PdS5 (C2/m)

PdS5 was derived from PtSe5 (C2/m) by replacing Pt by Pd, then replacing Se by S.

VASP relaxed the cell in PBEsol, with PBE PAW potentials (S, Pd), a 450 eV cutoff, Gaussian smearing of 0.1 eV. That geometry also served for the hybrid HSE06 (VASP). A copy was also relaxed with r2SCAN (VASP) and TM (VASP).

Computing times, on virtual CPUs of a shared AMD EPYC server
Method | k-points | One run
PBEsol (VASP) | 8×8×3 | not given
r2SCAN (VASP) | 8×8×3 | not given
TM (VASP) | 8×8×3 | not given
HSE06 (VASP) | 4×4×2 | not given
MN12-SX (VASP) | 4×4×2 | not given
RPA@r2SCAN (VASP) | n/a | not given
PBEsol+DMFT (w2dynamics) | 12×12×4 | 10 min on 8 CPUs
One run is the wall time to compute the 6-atom cell from scratch, at fixed geometry with those k-points, plus any analysis of its bands, orbitals and charges, which differs between methods. The RPA's time for a cell covers about twenty starts of its program, on the primitive cell and several k-meshes, which count as one run. DMFT's k-points and times are for primitive cells, which can have fewer atoms, and one run covers its bands and all the iterations of its loop.

A machine-learned potential finds that this structure, once disturbed, distorts and gains at least 105 meV per atom. The formation energy's elemental references include the S8 molecule. TM is Tao and Mo's meta-GGA, which comes from an expansion of the density matrix. TM typically makes a semiconductor's gap 1.0 eV too narrow.

Monoclinic, C2/m (No. 12), with a = 7.677 Å, b = 3.408 Å, c = 8.760 Å, β = 95.6°
S 2c (0, 0, 1/2), 4i (0.395, 0, 0.148), 4i (0.590, 0, 0.331)
Pd 2a (0, 0, 0)

Pd has 4 S at 2.33 Å.

Property | Method and value
Band gap (eV) | PBEsol gives 0.27, HSE06 gives 0.97, r2SCAN gives 0.54, TM gives 0.36
Formation energy (eV/atom) | PBEsol gives −0.049, r2SCAN gives −0.013, TM gives −0.030
Volume per atom (Å³) | PBEsol gives 19.01, r2SCAN gives 20.93, TM gives 19.42
Bulk modulus (GPa) | PBEsol gives 34, r2SCAN gives 27
Harmonic-mean electron mass (m_e) | r2SCAN gives 0.332, TM gives 0.315
Harmonic-mean hole mass (m_e) | r2SCAN gives 0.27, TM gives 0.26
Shear modulus (GPa) | PBEsol gives 21, r2SCAN gives 15
Debye temperature from elasticity (K) | PBEsol gives 286, r2SCAN gives 252
Highest TO phonon at Γ (cm⁻¹) | PBEsol gives 433, r2SCAN gives 474

The machine-learned potential PET-MAD-S 1.6 has no result, as it relaxes the crystal to another structure. Dynamical mean-field theory (PBEsol+DMFT in w2dynamics; U = 5.1 eV and J = 0.7 eV on Pd d; a static U of 3 eV on S p) describes the paramagnet at 600 K. Such results depend on U and J, and a gap is typically 0.6 eV off. The paramagnet is an insulator, whose states are 8% Pd d just below the gap and 29% just above. It has a gap of about 0.5 eV and no large unscreened d moment.

At 0 K, PBEsol finds it unstable, with imaginary vibration at the zone centre (down to 227i cm⁻¹). The RPA's numerical error is about 5 meV per atom in a crystal with a clear gap and 15 in one without, or at times three times that, so it doesn't resolve smaller differences. In RPA@r2SCAN (VASP), at the PBEsol geometry and so with some strain energy, this crystal's formation energy from the elements is −0.067 eV/atom.